Cu3InRh2O6 (C2/m)

Cu3InRh2O6 was built from CuRhO2 (R-3m) by replacing 33.3% of the Rh by In in an ordered pattern.

Method
The geometry is from PBEsol (VASP, 520 eV cutoff) under symmetry constraints. Single-point runs followed with the hybrid PBEsol0 (VASP). Values from the machine-learned potential PET-OMAD-S follow a separate relaxation.

Computing times, on virtual CPUs of a shared Intel Xeon server
Method | k-points | One run
PBEsol (VASP) | 6×6×5 | 3.8 min on 2 CPUs
PBEsol0 (VASP) | 3×3×3 | 8.7 min on 12 CPUs
PET-OMAD-S | n/a | under 1 s on 1 CPU
One run is the wall time to compute the 12-atom cell from scratch, at fixed geometry with those k-points, plus any analysis of its bands, orbitals and charges, which differs between methods.

The PBEsol0 k-mesh misses a band edge, which was reached by a step of 0.11 eV along the PBEsol bands. The thermal expansion is from quasi-harmonic theory to first order, for the perfect crystal. Against 85 measured crystals, PBEsol's mean coefficient was typically 8% off in insulators and 12% in metals, mostly too low, and one time in ten a quarter off or more. The phonons were computed in supercells, with k-meshes of their own. The learned potential's expansion is only a rough guide: typically 10% off PBEsol's, and at times a third or more.

Properties
Method | Band gap (eV) | Formation energy (eV/atom) | Volume per atom (Å³) | Mean linear thermal expansion coefficient at 300 K (10⁻⁶/K)
PBEsol | 0.74 | −0.857 | 12.21 | 3.82
PBEsol0 | 2.99 | n/a | n/a | n/a
PET-OMAD-S | n/a | n/a | 12.20 | 3.48

In PBEsol the gap is indirect; the valence edge is mainly Rh d and Cu d.

Stability
At 0 K, PBEsol finds no imaginary vibration at the zone centre.

Structure
Monoclinic, C2/m (No. 12), with a = 5.453 Å, b = 9.466 Å, c = 5.971 Å, β = 108.0°
O 8j (0.114, 0.324, 0.321), 4i (0.091, 0, 0.321)
Cu 2a (0, 0, 0), 4g (0, 0.313, 0)
In 2d (0, 1/2, 1/2)
Rh 4h (0, 0.167, 1/2)